Relaxed structures from a DFT study of Pb on Ga's site in ZnInGaO4 (R3m)

They can include metastable forms and reference structures, such as a clean host or a free molecule. Learned potentials proposed many of the starting structures, and made any amorphous part.

A periodic cell (Ga8In9O36PbZn9, charge +1), relaxed in r2SCAN:
63
Lattice="-4.966 -8.6013 0 4.966 -8.6013 0 -1.6553 -4.7785 8.5883" pbc="T T T"
O 1.657 -12.429 0.383
O -0.014 -15.295 0.552
O -1.672 -12.44 0.551
O -3.305 -9.564 0.559
O 0.002 -9.541 0.551
O 3.304 -9.547 0.551
O -1.636 -6.702 0.561
O 1.653 -6.694 0.554
O 0.018 -3.841 0.56
O 0.011 -17.21 2.511
Ga -0.044 -15.334 2.528
O 1.657 -14.507 2.486
O -1.661 -14.342 2.509
Ga -1.711 -12.444 2.524
Pb 1.659 -12.427 2.489
O -3.307 -11.461 2.527
O -0.14 -11.389 2.458
O 3.459 -11.386 2.477
Ga -3.308 -9.56 2.523
Ga -0.012 -9.502 2.523
Ga 3.324 -9.5 2.527
O -1.662 -8.61 2.527
O 1.657 -8.597 2.512
Ga -1.608 -6.735 2.531
Ga 1.655 -6.692 2.52
O 0.009 -5.741 2.511
Ga 0.061 -3.845 2.53
O -1.663 -18.169 4.477
O -3.313 -15.29 4.467
O 0.002 -15.282 4.478
O -4.985 -12.432 4.478
O -1.634 -12.426 4.473
O -3.315 -9.556 4.468
O 0.01 -9.577 4.474
O -1.658 -6.673 4.48
O 1.648 -12.42 4.577
In -0.002 -17.201 5.543
In -1.66 -14.333 5.542
In -3.308 -11.473 5.526
In -1.651 -8.602 5.529
In 1.651 -8.599 5.54
In 1.652 -14.365 5.611
In 3.333 -11.452 5.614
In -0.036 -11.447 5.632
In 0.001 -5.734 5.555
O -1.662 -16.245 6.59
O -3.312 -13.373 6.602
O -0.008 -13.383 6.617
O -4.942 -10.506 6.604
O -1.69 -10.494 6.617
O 1.653 -10.504 6.618
O -3.305 -7.671 6.604
O -0.006 -7.648 6.601
O -1.656 -4.779 6.624
Zn -1.742 -16.203 8.529
Zn -4.956 -10.608 8.541
Zn -3.228 -7.613 8.543
Zn -6.614 -13.388 8.587
Zn -3.313 -13.384 8.562
Zn -0.003 -13.376 8.578
Zn -1.653 -10.519 8.577
Zn 1.646 -10.519 8.58
Zn -0.001 -7.647 8.561

A periodic cell (Ga8In9O36PbZn9, charge -1), relaxed in r2SCAN:
63
Lattice="-4.966 -8.6013 0 4.966 -8.6013 0 -1.6553 -4.7785 8.5883" pbc="T T T"
Zn -4.963 -8.606 0.008
O -0.025 -15.291 0.538
O -1.691 -12.456 0.531
O 0.005 -9.517 0.531
O 3.294 -9.538 0.538
O -1.633 -6.7 0.525
O 1.655 -6.695 0.541
O 0.017 -3.847 0.525
O -3.298 -9.571 0.559
Pb 1.662 -12.421 2.386
O 0.01 -17.207 2.469
Ga -0.038 -15.346 2.547
O 1.657 -14.665 2.519
O -1.662 -14.348 2.51
Ga -1.717 -12.44 2.517
O -3.31 -11.463 2.523
O -0.288 -11.305 2.467
O 3.61 -11.299 2.518
Ga -3.315 -9.558 2.536
Ga -0.02 -9.498 2.516
Ga 3.34 -9.494 2.547
O -1.664 -8.606 2.521
O 1.66 -8.592 2.511
Ga -1.61 -6.736 2.52
Ga 1.655 -6.692 2.514
O 0.014 -5.745 2.464
Ga 0.064 -3.843 2.52
O -1.646 -18.12 4.511
O -3.329 -15.283 4.457
O -0.029 -15.322 4.512
O -4.953 -12.48 4.478
O -1.656 -12.448 4.482
O -3.333 -9.546 4.48
O 0.017 -9.547 4.481
O -1.604 -6.679 4.478
O 1.654 -12.424 4.666
In -1.668 -14.335 5.534
In -3.309 -11.48 5.502
In -1.647 -8.6 5.503
In 1.648 -8.594 5.533
In 1.663 -14.347 5.554
In -0.011 -11.462 5.587
In 3.323 -11.469 5.555
In 0.004 -5.739 5.575
In -0.009 -17.201 5.68
O -1.731 -16.204 6.589
O -3.311 -13.376 6.605
O -0.028 -13.394 6.611
O -4.952 -10.584 6.568
O -1.669 -10.506 6.586
O 1.652 -10.483 6.613
O -0.005 -7.65 6.605
O -3.245 -7.623 6.568
O -1.633 -4.792 6.642
Zn -1.733 -16.208 8.548
Zn -4.97 -10.587 8.532
Zn -1.653 -10.52 8.549
Zn -3.251 -7.609 8.533
O -0.007 -17.203 8.583
Zn -3.316 -13.383 8.559
Zn 0.003 -13.379 8.556
Zn 1.652 -10.524 8.558
Zn -0.005 -7.649 8.558

A periodic cell (Ga8In9O36PbZn9, atomic moments summing to 0.9 μB), relaxed in r2SCAN:
63
Lattice="-4.966 -8.6013 0 4.966 -8.6013 0 -1.6553 -4.7785 8.5883" pbc="T T T"
Zn -4.958 -8.611 0.013
O 1.652 -12.427 0.256
O -0.023 -15.298 0.549
O -1.689 -12.449 0.547
O -0.003 -9.527 0.546
O 3.3 -9.537 0.548
O -1.628 -6.709 0.547
O 0.027 -3.852 0.544
O -3.3 -9.572 0.569
O 1.65 -6.696 0.558
O 0.007 -17.209 2.504
Ga -0.04 -15.34 2.542
O 1.657 -14.59 2.482
O -1.663 -14.346 2.515
Ga -1.716 -12.442 2.529
Pb 1.657 -12.426 2.482
O -3.311 -11.466 2.538
O -0.216 -11.348 2.455
O 3.533 -11.346 2.468
Ga -3.312 -9.562 2.535
Ga -0.019 -9.503 2.527
Ga 3.33 -9.502 2.541
O -1.663 -8.61 2.535
O 1.657 -8.597 2.519
Ga -1.611 -6.739 2.532
Ga 1.654 -6.694 2.525
O 0.009 -5.745 2.505
Ga 0.061 -3.845 2.53
O -1.658 -18.157 4.498
O -3.317 -15.291 4.471
O -0.009 -15.297 4.5
O -4.977 -12.449 4.486
O -1.644 -12.439 4.487
O -3.325 -9.553 4.479
O 0.013 -9.567 4.486
O -1.642 -6.677 4.488
O 1.656 -12.426 4.661
In -1.662 -14.337 5.548
In -3.312 -11.476 5.518
In -1.654 -8.603 5.521
In 1.651 -8.602 5.544
In -0.006 -17.203 5.588
In 1.656 -14.36 5.61
In -0.021 -11.46 5.622
In 3.329 -11.462 5.614
In 0 -5.737 5.559
O -1.685 -16.234 6.598
O -3.315 -13.377 6.602
O -0.022 -13.392 6.631
O -4.948 -10.534 6.599
O -1.677 -10.504 6.603
O 1.651 -10.492 6.633
O -3.287 -7.655 6.599
O -0.007 -7.649 6.601
O -1.638 -4.792 6.646
Zn -1.739 -16.209 8.551
Zn -3.317 -13.387 8.558
Zn -0.004 -13.38 8.582
Zn -4.959 -10.599 8.552
Zn -1.653 -10.525 8.564
Zn 1.645 -10.523 8.586
Zn -0.003 -7.651 8.556
Zn -3.235 -7.614 8.554

A periodic cell (Ga8In9O36PbZn9, charge -1), relaxed in r2SCAN:
63
Lattice="-4.966 -8.6013 0 4.966 -8.6013 0 -1.6553 -4.7785 8.5883" pbc="T T T"
O -1.731 -12.439 0.509
O -3.333 -9.525 0.511
O -0.005 -9.461 0.51
O 1.653 -6.674 0.504
O -1.733 -6.631 0.54
O -0.077 -3.758 0.538
O -0.007 -15.226 0.554
O 3.269 -9.556 0.554
Pb 1.768 -12.469 2.214
O -0.008 -17.178 2.394
O -0.18 -11.345 2.353
O -0.005 -5.709 2.354
O -1.678 -14.312 2.495
Ga -1.694 -12.406 2.491
O -3.3 -11.423 2.473
Ga -3.341 -9.517 2.512
Ga -0.016 -9.504 2.489
O -1.67 -8.602 2.472
O 1.642 -8.56 2.502
Ga -1.625 -6.72 2.515
Ga 1.635 -6.656 2.498
Ga 0.06 -3.802 2.512
Ga -0.068 -15.328 2.557
Ga 3.326 -9.45 2.556
O 1.631 -14.675 2.794
O 3.607 -11.249 2.792
O -3.37 -15.236 4.432
O -1.644 -12.386 4.443
O -0.011 -9.559 4.442
O -1.506 -6.684 4.45
O -1.656 -17.99 4.517
O -0.132 -15.344 4.516
O -4.881 -12.524 4.451
O 1.602 -12.373 4.501
O -3.356 -9.511 4.456
In 1.65 -14.328 5.34
In 3.319 -11.437 5.341
In -1.7 -14.291 5.504
In -3.307 -11.442 5.466
In -1.658 -8.587 5.465
In 1.61 -8.557 5.501
In -0.003 -11.446 5.58
In -0.002 -5.712 5.63
In -0.061 -17.147 5.79
O -4.994 -10.609 6.472
O -3.224 -7.541 6.472
O -1.845 -16.119 6.59
O -0.003 -13.381 6.553
O -3.304 -13.317 6.611
O -1.681 -10.478 6.6
O 1.672 -10.481 6.556
O -0.035 -7.65 6.608
O -1.698 -4.733 6.566
O -0.053 -17.155 8.287
Zn -0.053 -19.154 8.401
Zn 1.677 -16.156 8.403
Zn -1.786 -16.154 8.533
Zn 0.005 -13.358 8.5
Zn 3.269 -13.334 8.54
Zn 1.651 -10.502 8.504
Zn -3.34 -13.331 8.563
Zn -1.692 -10.477 8.58
Zn -0.042 -7.621 8.561

A periodic cell (Ga24In25O100PbZn25, charge +1), relaxed in r2SCAN:
175
Lattice="-8.2766 -4.7785 8.5883 0 9.557 8.5883 -8.2766 4.7785 -8.5883" pbc="T T T"
Ga -9.928 3.825 -6.065
Ga -6.624 3.825 -6.065
O -8.276 4.778 -6.077
Ga -8.276 6.686 -6.065
O -9.929 3.825 -4.114
O -6.624 3.825 -4.115
O -8.277 6.687 -4.114
In -9.936 1.911 -3.052
In -6.618 1.912 -3.052
In -11.59 4.776 -3.051
In -4.964 4.776 -3.052
In -9.931 7.65 -3.052
In -6.623 7.65 -3.051
In -13.245 1.911 -3.037
In -3.31 1.911 -3.037
In -8.277 4.779 -3.047
In -8.277 10.515 -3.037
O -11.586 2.868 -1.987
O -8.277 2.86 -1.997
O -4.969 2.869 -1.986
O -9.939 5.739 -1.994
O -6.615 5.739 -1.996
O -8.277 8.6 -1.988
Zn -8.275 2.76 -0.06
Zn -10.026 5.789 -0.057
Zn -6.528 5.788 -0.059
Zn -11.603 2.858 -0.027
Zn -4.947 2.857 -0.026
Zn -8.275 8.621 -0.028
O -8.273 4.777 0.397
O -13.248 1.908 0.558
O -9.953 1.9 0.554
O -6.598 1.9 0.555
O -3.303 1.907 0.559
O -11.611 4.765 0.553
O -4.943 4.765 0.555
O -9.931 7.674 0.553
O -6.622 7.672 0.554
O -8.276 10.521 0.558
Ga -11.6 -0.967 2.527
Ga -8.276 -0.964 2.53
Ga -4.952 -0.968 2.527
O -13.245 -0.003 2.512
O -9.943 -0.033 2.512
O -6.608 -0.034 2.513
O -3.307 -0.003 2.513
Ga -9.984 1.846 2.532
Ga -6.567 1.846 2.532
Ga -13.255 1.904 2.524
Ga -3.296 1.903 2.525
O -8.276 2.687 2.484
O -14.9 2.866 2.512
O -11.595 2.862 2.509
O -4.956 2.862 2.51
O -1.65 2.866 2.513
Ga -14.914 4.773 2.527
Ga -11.67 4.765 2.532
Pb -8.275 4.778 2.499
Ga -4.882 4.765 2.532
Ga -1.637 4.774 2.527
O -13.276 5.741 2.512
O -3.275 5.741 2.513
O -10.087 5.824 2.47
O -6.465 5.824 2.479
Ga -13.25 7.65 2.53
Ga -9.961 7.725 2.531
Ga -6.59 7.724 2.532
Ga -3.303 7.65 2.53
O -11.609 8.628 2.512
O -8.275 8.611 2.51
O -4.942 8.628 2.512
Ga -11.59 10.53 2.527
Ga -8.276 10.528 2.524
Ga -4.962 10.53 2.527
O -9.931 11.472 2.512
O -6.62 11.472 2.513
O -11.591 -0.957 4.477
O -8.277 -0.952 4.478
O -4.963 -0.958 4.477
O -13.24 1.914 4.472
O -9.931 1.917 4.484
O -6.623 1.916 4.484
O -3.313 1.913 4.473
O -14.901 4.778 4.477
O -11.58 4.78 4.482
O -4.971 4.779 4.483
O -1.652 4.778 4.477
O -13.241 7.645 4.478
O -9.93 7.64 4.482
O -6.625 7.641 4.484
O -3.313 7.645 4.478
O -11.588 10.516 4.477
O -8.277 10.51 4.472
O -4.966 10.517 4.477
O -8.276 4.78 4.577
In -8.277 -2.87 5.55
In -9.937 -0.01 5.551
In -6.616 -0.01 5.551
In -8.277 2.824 5.625
In -11.591 2.867 5.554
In -4.963 2.866 5.554
In -13.253 5.736 5.55
In -3.299 5.736 5.551
In -9.969 5.756 5.628
In -6.584 5.756 5.627
In -14.901 8.604 5.55
In -11.593 8.61 5.55
In -8.278 8.605 5.553
In -4.96 8.612 5.551
In -1.653 8.604 5.55
O -9.932 -1.914 6.609
O -6.622 -1.915 6.608
O -8.277 0.928 6.627
O -11.587 0.956 6.608
O -4.967 0.956 6.608
O -13.243 3.825 6.607
O -9.932 3.823 6.628
O -6.621 3.823 6.628
O -3.311 3.825 6.608
O -14.901 6.692 6.608
O -11.612 6.705 6.629
O -8.277 6.691 6.628
O -4.941 6.705 6.628
O -1.652 6.693 6.609
O -13.246 9.559 6.607
O -9.934 9.557 6.607
O -6.622 9.558 6.607
O -3.308 9.559 6.609
Zn -9.926 -1.917 8.575
Zn -6.625 -1.917 8.575
Zn -8.276 0.945 8.595
Zn -11.565 0.956 8.573
Zn -4.988 0.956 8.573
Zn -13.231 3.842 8.573
Zn -9.934 3.821 8.601
Zn -6.618 3.821 8.6
Zn -3.322 3.843 8.573
Zn -14.9 6.697 8.574
Zn -11.596 6.696 8.597
Zn -8.276 6.694 8.601
Zn -4.956 6.696 8.596
Zn -1.652 6.697 8.575
Zn -9.942 9.539 8.573
Zn -6.61 9.538 8.573
Zn -13.25 9.556 8.574
Zn -3.302 9.556 8.575
O -8.276 -2.87 9.144
O -9.927 -0.01 9.147
O -6.625 -0.01 9.147
O -11.594 2.864 9.148
O -8.276 2.862 9.143
O -4.959 2.864 9.148
O -13.25 5.744 9.147
O -9.936 5.737 9.143
O -6.616 5.737 9.143
O -3.303 5.744 9.147
O -14.901 8.603 9.144
O -11.598 8.604 9.146
O -8.276 8.61 9.149
O -4.954 8.604 9.147
O -1.652 8.603 9.144
O -8.275 0.959 11.097
Ga -8.276 2.868 11.117
O -9.928 3.824 11.091
O -6.623 3.824 11.092
Ga -9.931 5.734 11.117
Ga -6.621 5.734 11.117
O -11.584 6.688 11.095
O -8.276 6.687 11.092
O -4.968 6.688 11.096
O -8.277 2.867 13.064
O -9.933 5.735 13.064
O -6.621 5.735 13.064
O -8.277 4.779 15.196
Zn -8.276 4.779 17.163

A periodic cell (Ga24In25O100PbZn25, charge -1), relaxed in r2SCAN:
175
Lattice="-8.2766 -4.7785 8.5883 0 9.557 8.5883 -8.2766 4.7785 -8.5883" pbc="T T T"
Ga -9.922 3.827 -6.051
Ga -6.63 3.827 -6.052
O -8.276 4.778 -6.108
Ga -8.276 6.678 -6.051
O -9.907 3.837 -4.102
O -6.647 3.836 -4.104
O -8.278 6.66 -4.102
In -9.934 1.91 -3.06
In -6.62 1.911 -3.065
In -11.589 4.776 -3.063
In -4.966 4.776 -3.065
In -9.931 7.646 -3.062
In -6.623 7.646 -3.059
In -13.244 1.909 -3.032
In -3.311 1.91 -3.032
In -8.277 10.512 -3.032
In -8.278 4.778 -2.889
O -8.276 2.793 -2.012
O -11.591 2.864 -1.993
O -4.963 2.864 -1.994
O -9.999 5.772 -2.008
O -6.557 5.769 -2.011
O -8.277 8.605 -1.993
Zn -8.278 2.791 -0.041
Zn -11.595 2.86 -0.029
Zn -4.959 2.862 -0.026
O -8.28 4.779 0.011
Zn -10.004 5.774 -0.033
Zn -6.557 5.772 -0.041
Zn -8.276 8.61 -0.029
O -9.969 1.893 0.534
O -6.586 1.892 0.535
O -11.63 4.751 0.534
O -4.932 4.756 0.535
O -9.93 7.695 0.534
O -6.626 7.685 0.534
O -13.257 1.902 0.553
O -3.296 1.902 0.552
O -8.277 10.528 0.553
Pb -8.269 4.779 2.408
Ga -11.603 -0.974 2.524
Ga -8.275 -0.956 2.53
Ga -4.949 -0.974 2.524
O -9.958 -0.055 2.499
O -6.594 -0.054 2.517
O -13.247 -0.006 2.514
O -3.304 -0.007 2.512
Ga -9.98 1.837 2.533
Ga -6.573 1.837 2.53
Ga -13.247 1.907 2.522
Ga -3.305 1.907 2.522
O -8.277 2.508 2.514
O -14.904 2.864 2.512
O -11.597 2.859 2.501
O -4.955 2.86 2.493
O -1.646 2.864 2.512
Ga -14.918 4.772 2.525
Ga -11.673 4.772 2.529
Ga -4.876 4.772 2.53
Ga -1.631 4.771 2.524
O -13.3 5.737 2.517
O -3.249 5.736 2.518
O -10.239 5.91 2.485
O -6.302 5.918 2.515
Ga -13.241 7.644 2.531
Ga -3.311 7.643 2.531
Ga -9.97 7.722 2.53
Ga -6.581 7.726 2.533
O -11.619 8.649 2.517
O -8.275 8.613 2.503
O -4.931 8.652 2.499
Ga -11.592 10.533 2.525
Ga -8.276 10.518 2.522
Ga -4.959 10.535 2.524
O -9.933 11.474 2.512
O -6.619 11.475 2.514
O -11.592 -0.967 4.475
O -8.281 -0.952 4.478
O -4.96 -0.968 4.477
O -13.234 1.917 4.461
O -9.965 1.897 4.502
O -6.588 1.903 4.5
O -3.32 1.916 4.459
O -14.91 4.777 4.478
O -11.606 4.758 4.5
O -4.943 4.75 4.501
O -1.642 4.777 4.477
O -13.24 7.643 4.48
O -3.318 7.646 4.478
O -9.924 7.67 4.5
O -6.627 7.681 4.503
O -11.593 10.522 4.478
O -8.278 10.501 4.461
O -4.96 10.52 4.475
O -8.278 4.778 4.694
In -8.277 -2.868 5.547
In -6.617 -0.001 5.547
In -3.309 5.729 5.547
In -14.898 8.6 5.548
In -1.656 8.6 5.547
In -9.939 -0.002 5.556
In -8.278 2.845 5.591
In -11.596 2.86 5.571
In -4.955 2.859 5.574
In -13.246 5.73 5.551
In -9.946 5.741 5.603
In -6.604 5.744 5.592
In -11.586 8.605 5.551
In -8.276 8.611 5.571
In -4.969 8.607 5.557
O -9.929 -1.915 6.609
O -6.626 -1.914 6.607
O -11.595 0.937 6.613
O -8.276 0.941 6.619
O -4.963 0.938 6.613
O -13.257 3.827 6.616
O -3.294 3.827 6.613
O -14.9 6.694 6.608
O -11.599 6.696 6.62
O -4.954 6.695 6.62
O -1.657 6.693 6.607
O -13.248 9.555 6.608
O -9.944 9.565 6.616
O -6.61 9.571 6.614
O -3.307 9.555 6.609
O -9.965 3.799 6.654
O -6.59 3.803 6.651
O -8.274 6.728 6.654
Zn -9.926 -1.916 8.577
Zn -6.626 -1.915 8.575
Zn -11.576 0.95 8.572
Zn -8.276 0.956 8.581
Zn -4.981 0.95 8.572
Zn -13.238 3.837 8.583
Zn -9.938 3.814 8.602
Zn -6.612 3.815 8.6
Zn -3.314 3.837 8.572
Zn -14.899 6.696 8.576
Zn -11.585 6.687 8.581
Zn -8.273 6.697 8.602
Zn -4.967 6.688 8.582
Zn -1.656 6.694 8.575
Zn -9.942 9.543 8.583
Zn -6.612 9.549 8.573
Zn -13.249 9.553 8.576
Zn -3.305 9.553 8.578
O -8.276 -2.869 9.144
O -9.919 -0.011 9.139
O -6.635 -0.011 9.141
O -13.245 5.755 9.139
O -3.309 5.75 9.141
O -14.9 8.602 9.144
O -11.607 8.591 9.139
O -4.952 8.594 9.139
O -1.654 8.6 9.144
O -11.595 2.856 9.156
O -8.274 2.863 9.155
O -4.952 2.858 9.156
O -9.932 5.733 9.153
O -6.618 5.732 9.155
O -8.272 8.612 9.156
O -8.274 0.959 11.097
Ga -8.275 2.867 11.118
O -9.929 3.822 11.101
O -6.621 3.822 11.1
Ga -9.929 5.732 11.117
Ga -6.621 5.732 11.118
O -11.58 6.686 11.097
O -8.275 6.686 11.101
O -4.969 6.685 11.097
O -8.277 2.867 13.066
O -9.933 5.734 13.066
O -6.622 5.733 13.065
O -8.277 4.778 15.198
Zn -8.277 4.778 17.169

A periodic cell (Ga8In9O36PbZn9, charge +1), relaxed in HSE06:
63
Lattice="-4.966 -8.6013 0 4.966 -8.6013 0 -1.6553 -4.7785 8.5883" pbc="T T T"
O 1.654 -12.427 0.421
O -0.014 -15.293 0.556
O -1.671 -12.435 0.557
O -3.307 -9.562 0.567
O -0.001 -9.542 0.556
O 3.303 -9.547 0.556
O -1.642 -6.699 0.564
O 1.652 -6.691 0.561
O 0.013 -3.835 0.564
O 0.007 -17.209 2.513
Ga -0.041 -15.336 2.532
O 1.657 -14.496 2.493
O -1.657 -14.341 2.514
Ga -1.711 -12.441 2.528
Pb 1.657 -12.427 2.502
O -3.308 -11.465 2.53
O -0.132 -11.394 2.477
O 3.449 -11.392 2.488
Ga -3.308 -9.56 2.529
Ga -0.015 -9.503 2.528
Ga 3.327 -9.502 2.532
O -1.658 -8.608 2.53
O 1.657 -8.6 2.515
Ga -1.61 -6.736 2.535
Ga 1.655 -6.692 2.526
O 0.007 -5.74 2.515
Ga 0.061 -3.842 2.535
O -1.66 -18.168 4.482
O -3.311 -15.293 4.471
O 0.003 -15.285 4.482
O -4.979 -12.432 4.483
O -1.638 -12.428 4.478
O -3.314 -9.557 4.474
O 0.01 -9.574 4.479
O -1.656 -6.679 4.483
O 1.654 -12.425 4.563
In -0.003 -17.202 5.537
In -1.659 -14.334 5.533
In -3.307 -11.474 5.522
In -1.65 -8.605 5.524
In 1.65 -8.601 5.532
In 0.003 -5.737 5.545
In 1.655 -14.369 5.606
In -0.033 -11.451 5.62
In 3.338 -11.454 5.607
O -1.663 -16.244 6.579
O -3.313 -13.375 6.59
O -0.002 -13.381 6.603
O -4.947 -10.509 6.593
O -1.68 -10.5 6.604
O 1.655 -10.512 6.604
O -3.305 -7.665 6.594
O -0.005 -7.647 6.59
O -1.658 -4.778 6.61
Zn -1.741 -16.201 8.523
Zn -4.96 -10.604 8.536
Zn -3.232 -7.609 8.538
Zn -3.315 -13.382 8.557
Zn -0.005 -13.373 8.574
Zn -1.655 -10.516 8.574
Zn 1.644 -10.516 8.575
Zn -0.003 -7.645 8.557
Zn -1.651 -4.784 8.582

A periodic cell (Ga8In9O36PbZn9, charge -1), relaxed in HSE06:
63
Lattice="-4.966 -8.6013 0 4.966 -8.6013 0 -1.6553 -4.7785 8.5883" pbc="T T T"
Zn 0 -0.003 0.002
O -0.025 -15.289 0.535
O -1.688 -12.451 0.533
O 0.004 -9.52 0.533
O 3.293 -9.54 0.535
O -1.634 -6.695 0.523
O 1.656 -6.694 0.549
O 0.013 -3.845 0.522
O -3.3 -9.567 0.568
Pb 1.662 -12.422 2.389
O 0.005 -17.205 2.476
Ga -0.031 -15.345 2.548
O 1.657 -14.669 2.524
O -1.659 -14.345 2.515
Ga -1.715 -12.434 2.518
O -3.311 -11.467 2.527
O -0.289 -11.305 2.479
O 3.611 -11.3 2.525
Ga -3.315 -9.557 2.538
Ga -0.025 -9.504 2.518
Ga 3.342 -9.502 2.548
O -1.66 -8.604 2.525
O 1.66 -8.597 2.516
Ga -1.617 -6.737 2.521
Ga 1.655 -6.693 2.517
O 0.01 -5.743 2.47
Ga 0.062 -3.837 2.521
O -1.648 -18.121 4.516
O -3.328 -15.284 4.456
O -0.029 -15.319 4.516
O -4.952 -12.481 4.481
O -1.655 -12.449 4.487
O -3.33 -9.549 4.48
O 0.019 -9.549 4.487
O -1.603 -6.679 4.481
O 1.654 -12.425 4.667
In -1.667 -14.335 5.534
In -3.307 -11.483 5.5
In -1.643 -8.6 5.5
In 1.647 -8.595 5.533
In 1.663 -14.346 5.554
In -0.009 -11.465 5.591
In 3.323 -11.472 5.554
In 0.006 -5.74 5.571
In -0.012 -17.198 5.68
O -1.732 -16.204 6.578
O -3.311 -13.378 6.601
O -0.029 -13.396 6.61
O -4.953 -10.582 6.551
O -1.667 -10.508 6.579
O 1.653 -10.482 6.61
O -3.246 -7.624 6.551
O -0.004 -7.649 6.6
O -1.629 -4.795 6.631
Zn -1.724 -16.211 8.542
Zn -4.971 -10.578 8.523
Zn -3.258 -7.612 8.523
O -0.005 -17.203 8.579
Zn -3.316 -13.38 8.56
Zn -0.001 -13.379 8.559
Zn -1.652 -10.519 8.551
Zn 1.652 -10.518 8.56
Zn -0.006 -7.647 8.559

A periodic cell (Ga8In9O36PbZn9, net moment 1 μB), relaxed in HSE06:
63
Lattice="-4.966 -8.6013 0 4.966 -8.6013 0 -1.6553 -4.7785 8.5883" pbc="T T T"
Zn -4.964 -8.605 0.004
O 1.651 -12.425 0.267
O -0.026 -15.293 0.544
O -1.683 -12.441 0.548
O -0.002 -9.53 0.547
O 3.297 -9.538 0.544
O -1.633 -6.701 0.543
O 0.018 -3.843 0.544
O -3.303 -9.565 0.57
O 1.651 -6.691 0.561
O 0.004 -17.206 2.503
Ga -0.036 -15.337 2.537
O 1.656 -14.58 2.488
O -1.66 -14.342 2.52
Ga -1.711 -12.436 2.526
Pb 1.659 -12.426 2.467
O -3.311 -11.466 2.538
O -0.205 -11.353 2.476
O 3.525 -11.348 2.487
Ga -3.311 -9.559 2.532
Ga -0.02 -9.506 2.526
Ga 3.331 -9.505 2.537
O -1.66 -8.605 2.537
O 1.656 -8.597 2.52
Ga -1.616 -6.735 2.529
Ga 1.654 -6.691 2.524
O 0.006 -5.74 2.505
Ga 0.058 -3.838 2.53
O -1.657 -18.15 4.496
O -3.318 -15.29 4.469
O -0.01 -15.297 4.496
O -4.971 -12.449 4.487
O -1.649 -12.439 4.487
O -3.321 -9.553 4.475
O 0.013 -9.559 4.487
O -1.639 -6.678 4.486
O 1.655 -12.427 4.635
In -1.661 -14.336 5.542
In -3.309 -11.474 5.52
In -1.651 -8.601 5.52
In 1.65 -8.6 5.541
In -0.004 -17.202 5.586
In 1.656 -14.356 5.6
In -0.02 -11.458 5.611
In 3.325 -11.461 5.601
In -0.001 -5.738 5.558
O -1.685 -16.232 6.583
O -3.315 -13.377 6.595
O -0.021 -13.388 6.616
O -4.952 -10.534 6.582
O -1.672 -10.504 6.593
O 1.651 -10.492 6.617
O -3.287 -7.649 6.583
O -0.005 -7.646 6.597
O -1.639 -4.788 6.63
Zn -1.733 -16.206 8.539
Zn -4.965 -10.593 8.542
Zn -3.242 -7.611 8.543
Zn -3.316 -13.381 8.557
Zn -0.007 -13.375 8.574
Zn -1.654 -10.518 8.563
Zn 1.644 -10.515 8.574
Zn -0.005 -7.647 8.558

A periodic cell (Ga8In9O36PbZn9, charge +1), relaxed in DD-RSH-CAM:
63
Lattice="-4.966 -8.6013 0 4.966 -8.6013 0 -1.6553 -4.7785 8.5883" pbc="T T T"
O 1.654 -12.427 0.442
O -0.011 -15.293 0.566
O -1.669 -12.433 0.566
O -3.307 -9.562 0.577
O -0.002 -9.544 0.566
O 3.304 -9.549 0.566
O -1.644 -6.699 0.574
O 1.652 -6.691 0.572
O 0.012 -3.833 0.573
O 0.006 -17.208 2.512
Ga -0.039 -15.336 2.534
O 1.657 -14.488 2.494
O -1.656 -14.34 2.513
Ga -1.71 -12.439 2.53
Pb 1.657 -12.427 2.508
O -3.308 -11.466 2.529
O -0.126 -11.398 2.48
O 3.441 -11.396 2.489
Ga -3.308 -9.56 2.532
Ga -0.016 -9.505 2.53
Ga 3.328 -9.504 2.534
O -1.658 -8.608 2.529
O 1.657 -8.601 2.515
Ga -1.613 -6.736 2.537
Ga 1.655 -6.692 2.529
O 0.005 -5.739 2.515
Ga 0.059 -3.84 2.536
O -1.66 -18.169 4.48
O -3.311 -15.293 4.469
O 0.004 -15.286 4.48
O -4.978 -12.431 4.481
O -1.638 -12.427 4.477
O -3.313 -9.558 4.473
O 0.009 -9.574 4.477
O -1.657 -6.68 4.481
O 1.654 -12.425 4.562
In -0.003 -17.203 5.531
In -1.659 -14.334 5.526
In -3.306 -11.474 5.519
In -1.65 -8.605 5.52
In 1.65 -8.602 5.525
In 0.002 -5.737 5.537
In 1.655 -14.37 5.602
In -0.034 -11.45 5.616
In 3.338 -11.454 5.603
O -1.663 -16.244 6.568
O -3.313 -13.376 6.579
O -0.002 -13.381 6.594
O -4.949 -10.51 6.583
O -1.678 -10.501 6.595
O 1.654 -10.512 6.595
O -3.305 -7.664 6.584
O -0.005 -7.647 6.579
O -1.658 -4.778 6.6
Zn -1.736 -16.203 8.524
Zn -4.96 -10.599 8.538
Zn -3.236 -7.611 8.539
Zn -3.315 -13.382 8.561
Zn -0.005 -13.374 8.579
Zn -1.656 -10.515 8.58
Zn 1.646 -10.515 8.581
Zn -0.003 -7.645 8.561
Zn -1.652 -4.783 8.585
